Computed properties of La7Bi3N2 (Cmmm)

The starting structure is a calculated one from the Alexandria database (agm003351304).

The geometry is from r2SCAN (our DFT code, 500 eV cutoff) under symmetry constraints. Single-point runs followed with the hybrid HSE06 (our DFT code). Values from PBEsol (our DFT code) and the machine-learned potential PET-MAD-S 1.6 follow a separate relaxation.

Computing times, on virtual CPUs of a shared Intel Xeon server
Method | k-points | One run
r2SCAN (our DFT code) | 7×6×6 | 2.7 min on 2 CPUs
r2SCAN (VASP) | 7×6×6 | not given
PBEsol (our DFT code) | 7×6×6 | 3.5 min on 1 CPU
r2SCAN+D4+SOC (our DFT code) | 7×6×6 | 3 min on 8 CPUs
HSE06 (our DFT code) | 7×6×6 | 91 s on 16 CPUs
HISS (our DFT code) | 7×6×6 | 1.8 min on 16 CPUs
PET-MAD-S 1.6 | n/a | under 1 s on 1 CPU
One run is the wall time to compute the 12-atom cell from scratch, at fixed geometry with those k-points, plus any analysis of its bands, orbitals and charges, which differs between methods.

HSE06 tends to make a metal's bands too wide and its moments too large, so a GGA is often nearer to measurement. The density of states is a broadened average over interpolated bands, and can be 20% or more from the value at the Fermi level itself.

Property | Method and value
Formation energy (eV/atom) | r2SCAN gives −1.137, PBEsol gives −1.044, PET-MAD-S 1.6 gives −1.141
Volume per atom (Å³) | r2SCAN gives 28.09, PBEsol gives 26.79, PET-MAD-S 1.6 gives 27.67
Bulk modulus (GPa) | PBEsol gives 63
Density of states within 0.4 eV of E_F (states/eV per atom) | r2SCAN gives 0.78, HSE06 gives 0.64, PBEsol gives 0.79
Shear modulus (GPa) | PBEsol gives 32
Debye temperature from elasticity (K) | PBEsol gives 217
Highest phonon at Γ (cm⁻¹) | PBEsol gives 365, PET-MAD-S 1.6 gives 323

It has no band gap in r2SCAN, and the states at the Fermi level are mainly La d. It has none in HSE06 or HISS either.

At 0 K, PBEsol finds no imaginary vibration at the zone centre, though PET-MAD-S 1.6 finds almost no stiffness against one strain.

The crystal is orthorhombic, Cmmm (No. 65), with a = 5.166 Å, b = 26.068 Å, c = 5.006 Å. Its sites are N 4i (0, 0.1039, 0); La 2a (0, 0, 0), 4i (0, 0.1966, 0), 4i (0, 0.4030, 0), 4j (0, 0.0931, 1/2); Bi 2c (0, 1/2, 1/2), 4j (0, 0.3107, 1/2).